Relaxed structures: HgGa2Se4

In HgGa2Se4, every Se atom was replaced by S or Te. Each began in the structure of HgGa2Se4, and the atoms and the lattice relaxed within its symmetry.

HgGa2S4 (I-4), relaxed in PBE:
{"group": "I-4", "cell": {"a": 5.645, "c": 10.409}, "sites": [["Ga", "2b", 0, 0, 0.5], ["Ga", "2d", 0, 0.5, 0.75], ["Hg", "2a", 0, 0, 0], ["S", "8g", 0.2272, 0.7688, 0.6363]]}

HgGa2Te4 (I-4), relaxed in PBE:
{"group": "I-4", "cell": {"a": 6.262, "c": 12.022}, "sites": [["Ga", "2b", 0, 0, 0.5], ["Ga", "2d", 0, 0.5, 0.75], ["Hg", "2a", 0, 0, 0], ["Te", "8g", 0.224, 0.2473, 0.3614]]}

HgGa2S4 (I-4), held on the lattice of HgGa2Se4, relaxed in PBE:
{"group": "I-4", "cell": {"a": 5.873, "c": 11.008}, "sites": [["Ga", "2b", 0, 0, 0.5], ["Ga", "2d", 0, 0.5, 0.75], ["Hg", "2a", 0, 0, 0], ["S", "8g", 0.2106, 0.755, 0.6286]]}
